Relaxed structures: KAsF6

In KAsF6, every K atom was replaced by Rb, Cs or Tl. Each began in the structure of KAsF6, and the atoms and the lattice relaxed within its symmetry.

KAsF6 (R-3), relaxed in r2SCAN (our DFT code):
{"group": "R-3", "cell": {"a": 7.306, "c": 7.172}, "sites": [["As", "3a", 0, 0, 0], ["F", "18f", 0.0691, 0.2182, 0.142], ["K", "3b", 0, 0, 0.5]]}

KAsF6 (R-3), relaxed in LDA (SIESTA):
{"group": "R-3", "cell": {"a": 7.058, "c": 6.843}, "sites": [["As", "3a", 0, 0, 0], ["F", "18f", 0.059, 0.2256, 0.1523], ["K", "3b", 0, 0, 0.5]]}

RbAsF6 (R-3), relaxed in r2SCAN (our DFT code):
{"group": "R-3", "cell": {"a": 7.461, "c": 7.484}, "sites": [["As", "3a", 0, 0, 0], ["F", "18f", 0.0616, 0.2126, 0.1357], ["Rb", "3b", 0, 0, 0.5]]}

CsAsF6 (R-3), relaxed in r2SCAN (our DFT code):
{"group": "R-3", "cell": {"a": 7.71, "c": 7.915}, "sites": [["As", "3a", 0, 0, 0], ["Cs", "3b", 0, 0, 0.5], ["F", "18f", 0.0519, 0.2041, 0.1279]]}

CsAsF6 (R-3), relaxed in PBEsol (VASP):
{"group": "R-3", "cell": {"a": 7.764, "c": 7.88}, "sites": [["As", "3a", 0, 0, 0], ["Cs", "3b", 0, 0, 0.5], ["F", "18f", 0.0622, 0.2076, 0.1303]]}

TlAsF6 (R-3), relaxed in r2SCAN (our DFT code):
{"group": "R-3", "cell": {"a": 7.471, "c": 7.524}, "sites": [["As", "3a", 0, 0, 0], ["F", "18f", 0.0591, 0.212, 0.135], ["Tl", "3b", 0, 0, 0.5]]}

TlAsF6 (R-3), relaxed in PBEsol (VASP):
{"group": "R-3", "cell": {"a": 7.539, "c": 7.478}, "sites": [["As", "3a", 0, 0, 0], ["F", "18f", 0.0692, 0.2148, 0.1379], ["Tl", "3b", 0, 0, 0.5]]}

TlAsF6 (R-3), relaxed in LDA (SIESTA):
{"group": "R-3", "cell": {"a": 7.207, "c": 7.174}, "sites": [["As", "3a", 0, 0, 0], ["F", "18f", 0.0495, 0.2197, 0.1446], ["Tl", "3b", 0, 0, 0.5]]}

TlAsF6 (R-3), held on the lattice of KAsF6, relaxed in r2SCAN (our DFT code):
{"group": "R-3", "cell": {"a": 7.302, "c": 7.17}, "sites": [["As", "3a", 0, 0, 0], ["F", "18f", 0.0518, 0.2144, 0.141], ["Tl", "3b", 0, 0, 0.5]]}

TlAsF6 (R-3), held on the lattice of KAsF6, relaxed in PBEsol (VASP):
{"group": "R-3", "cell": {"a": 7.401, "c": 7.218}, "sites": [["As", "3a", 0, 0, 0], ["F", "18f", 0.0597, 0.2162, 0.1423], ["Tl", "3b", 0, 0, 0.5]]}

TlAsF6 (R-3), held on the lattice of KAsF6, relaxed in LDA (SIESTA):
{"group": "R-3", "cell": {"a": 7.057, "c": 6.845}, "sites": [["As", "3a", 0, 0, 0], ["F", "18f", 0.0457, 0.2229, 0.1502], ["Tl", "3b", 0, 0, 0.5]]}
